Relaxed structures: MgZnO2

Biaxial strain was applied to MgZnO2 in the (100) plane. Positive strain is tensile. Indices refer to the conventional cell of the ordered crystal (P-4m2). On the cubic axes of the simpler crystal in which Mg and Zn aren't told apart, (100) is of the type {110}. The atoms and the rest of the lattice relaxed, so that the only stress is the imposed one.

MgZnO2 (P-4m2), relaxed in PBE+rVV10L (VASP):
{"group": "P-4m2", "cell": {"a": 3.275, "c": 4.531}, "sites": [["Mg", "1a", 0, 0, 0], ["O", "2g", 0, 0.5, 0.245], ["Zn", "1c", 0.5, 0.5, 0.5]]}

MgZnO2 (P-4m2), relaxed in SCAN (VASP):
{"group": "P-4m2", "cell": {"a": 3.233, "c": 4.497}, "sites": [["Mg", "1a", 0, 0, 0], ["O", "2g", 0, 0.5, 0.246], ["Zn", "1c", 0.5, 0.5, 0.5]]}

MgZnO2 (P-4m2), relaxed in PBE (CP2K):
{"group": "P-4m2", "cell": {"a": 3.312, "c": 4.563}, "sites": [["Mg", "1a", 0, 0, 0], ["O", "2g", 0, 0.5, 0.2475], ["Zn", "1c", 0.5, 0.5, 0.5]]}

MgZnO2 (P-4m2), -2% biaxial strain in the (100) plane, relaxed in PBEsol (Quantum ESPRESSO):
{"group": "Pmm2", "cell": {"a": 3.183, "b": 3.308, "c": 4.391}, "sites": [["Mg", "1a", 0, 0, 0.0042], ["O", "1b", 0, 0.5, 0.2426], ["O", "1c", 0.5, 0, 0.7481], ["Zn", "1d", 0.5, 0.5, 0.5051]]}

MgZnO2 (P-4m2), -2% biaxial strain in the (100) plane, relaxed in PBE+rVV10L (VASP):
{"group": "Pmm2", "cell": {"a": 3.21, "b": 3.335, "c": 4.439}, "sites": [["Mg", "1a", 0, 0, 0.0041], ["O", "1b", 0, 0.5, 0.2402], ["O", "1c", 0.5, 0, 0.7507], ["Zn", "1d", 0.5, 0.5, 0.5049]]}

MgZnO2 (P-4m2), -2% biaxial strain in the (100) plane, relaxed in SCAN (VASP):
{"group": "Pmm2", "cell": {"a": 3.168, "b": 3.289, "c": 4.405}, "sites": [["Mg", "1a", 0, 0, 0.0038], ["O", "1b", 0, 0.5, 0.241], ["O", "1c", 0.5, 0, 0.7498], ["Zn", "1d", 0.5, 0.5, 0.5054]]}

MgZnO2 (P-4m2), -2% biaxial strain in the (100) plane, relaxed in PBE (CP2K):
{"group": "Pmm2", "cell": {"a": 3.246, "b": 3.367, "c": 4.473}, "sites": [["Mg", "1a", 0, 0, 0.0034], ["O", "1b", 0, 0.5, 0.2434], ["O", "1c", 0.5, 0, 0.7487], ["Zn", "1d", 0.5, 0.5, 0.5045]]}

MgZnO2 (P-4m2), -1% biaxial strain in the (100) plane, relaxed in PBEsol (Quantum ESPRESSO):
{"group": "Pmm2", "cell": {"a": 3.216, "b": 3.276, "c": 4.436}, "sites": [["Mg", "1a", 0, 0, 0.0019], ["O", "1b", 0, 0.5, 0.2452], ["O", "1c", 0.5, 0, 0.7505], ["Zn", "1d", 0.5, 0.5, 0.5023]]}

MgZnO2 (P-4m2), -1% biaxial strain in the (100) plane, relaxed in PBE+rVV10L (VASP):
{"group": "Pmm2", "cell": {"a": 3.243, "b": 3.304, "c": 4.485}, "sites": [["Mg", "1a", 0, 0, 0.0019], ["O", "1b", 0, 0.5, 0.2427], ["O", "1c", 0.5, 0, 0.753], ["Zn", "1d", 0.5, 0.5, 0.5024]]}

MgZnO2 (P-4m2), -1% biaxial strain in the (100) plane, relaxed in SCAN (VASP):
{"group": "Pmm2", "cell": {"a": 3.201, "b": 3.262, "c": 4.45}, "sites": [["Mg", "1a", 0, 0, 0.0018], ["O", "1b", 0, 0.5, 0.2436], ["O", "1c", 0.5, 0, 0.7519], ["Zn", "1d", 0.5, 0.5, 0.5027]]}

MgZnO2 (P-4m2), +1% biaxial strain in the (100) plane, relaxed in PBEsol (Quantum ESPRESSO):
{"group": "Pmm2", "cell": {"a": 3.218, "b": 3.281, "c": 4.525}, "sites": [["Mg", "1a", 0, 0, 0.0018], ["O", "1b", 0, 0.5, 0.2456], ["O", "1c", 0.5, 0, 0.7503], ["Zn", "1d", 0.5, 0.5, 0.5023]]}

MgZnO2 (P-4m2), +1% biaxial strain in the (100) plane, relaxed in PBE+rVV10L (VASP):
{"group": "Pmm2", "cell": {"a": 3.248, "b": 3.308, "c": 4.575}, "sites": [["Mg", "1a", 0, 0, 0.0017], ["O", "1b", 0, 0.5, 0.2432], ["O", "1c", 0.5, 0, 0.753], ["Zn", "1d", 0.5, 0.5, 0.5021]]}

MgZnO2 (P-4m2), +1% biaxial strain in the (100) plane, relaxed in SCAN (VASP):
{"group": "Pmm2", "cell": {"a": 3.21, "b": 3.265, "c": 4.54}, "sites": [["Mg", "1a", 0, 0, 0.0017], ["O", "1b", 0, 0.5, 0.2446], ["O", "1c", 0.5, 0, 0.7522], ["Zn", "1d", 0.5, 0.5, 0.5015]]}

MgZnO2 (P-4m2), +2% biaxial strain in the (100) plane, relaxed in PBEsol (Quantum ESPRESSO):
{"group": "Pmm2", "cell": {"a": 3.192, "b": 3.313, "c": 4.57}, "sites": [["Mg", "1a", 0, 0, 0.0034], ["O", "1b", 0, 0.5, 0.244], ["O", "1c", 0.5, 0, 0.7484], ["Zn", "1d", 0.5, 0.5, 0.5042]]}

MgZnO2 (P-4m2), +2% biaxial strain in the (100) plane, relaxed in PBE+rVV10L (VASP):
{"group": "Pmm2", "cell": {"a": 3.224, "b": 3.341, "c": 4.62}, "sites": [["Mg", "1a", 0, 0, 0.0031], ["O", "1b", 0, 0.5, 0.2417], ["O", "1c", 0.5, 0, 0.7513], ["Zn", "1d", 0.5, 0.5, 0.5039]]}

MgZnO2 (P-4m2), +2% biaxial strain in the (100) plane, relaxed in SCAN (VASP):
{"group": "Pmm2", "cell": {"a": 3.178, "b": 3.298, "c": 4.585}, "sites": [["Mg", "1a", 0, 0, 0.003], ["O", "1b", 0, 0.5, 0.2424], ["O", "1c", 0.5, 0, 0.7499], ["Zn", "1d", 0.5, 0.5, 0.5048]]}

MgZnO2 (P-4m2), +2% biaxial strain in the (100) plane, other dimensions held, relaxed in PBEsol (Quantum ESPRESSO):
{"group": "Pmm2", "cell": {"a": 3.248, "b": 3.313, "c": 4.57}, "sites": [["Mg", "1a", 0, 0, 0.0017], ["O", "1b", 0, 0.5, 0.2461], ["O", "1c", 0.5, 0, 0.75], ["Zn", "1d", 0.5, 0.5, 0.5021]]}

MgZnO2 (P-4m2), +2% biaxial strain in the (100) plane, other dimensions held, relaxed in PBE+rVV10L (VASP):
{"group": "Pmm2", "cell": {"a": 3.275, "b": 3.341, "c": 4.62}, "sites": [["Mg", "1a", 0, 0, 0.0017], ["O", "1b", 0, 0.5, 0.2435], ["O", "1c", 0.5, 0, 0.7528], ["Zn", "1d", 0.5, 0.5, 0.502]]}

MgZnO2 (P-4m2), +2% biaxial strain in the (100) plane, other dimensions held, relaxed in SCAN (VASP):
{"group": "Pmm2", "cell": {"a": 3.233, "b": 3.298, "c": 4.585}, "sites": [["Mg", "1a", 0, 0, 0.0015], ["O", "1b", 0, 0.5, 0.2446], ["O", "1c", 0.5, 0, 0.7516], ["Zn", "1d", 0.5, 0.5, 0.5022]]}
